Relaxed structures: BaHfH6

Hydrostatic pressure was applied to BaHfH6. The atoms and the lattice relaxed at each pressure.

BaHfH6 (R-3m), at 1.5 GPa, relaxed in PBE:
{"group": "R-3m", "cell": {"a": 3.579, "c": 19.571}, "sites": [["Ba", "3a", 0, 0, 0], ["H", "6c", 0, 0, 0.1332], ["H", "6c", 0, 0, 0.2348], ["H", "6c", 0, 0, 0.4], ["Hf", "3b", 0, 0, 0.5]]}

BaHfH6 (R-3m), at 3 GPa, relaxed in PBE:
{"group": "R-3m", "cell": {"a": 3.556, "c": 19.496}, "sites": [["Ba", "3a", 0, 0, 0], ["H", "6c", 0, 0, 0.1329], ["H", "6c", 0, 0, 0.2346], ["H", "6c", 0, 0, 0.4], ["Hf", "3b", 0, 0, 0.5]]}

BaHfH6 (R-3m), at 6 GPa, relaxed in PBE:
{"group": "R-3m", "cell": {"a": 3.513, "c": 19.364}, "sites": [["Ba", "3a", 0, 0, 0], ["H", "6c", 0, 0, 0.1324], ["H", "6c", 0, 0, 0.2343], ["H", "6c", 0, 0, 0.4], ["Hf", "3b", 0, 0, 0.5]]}
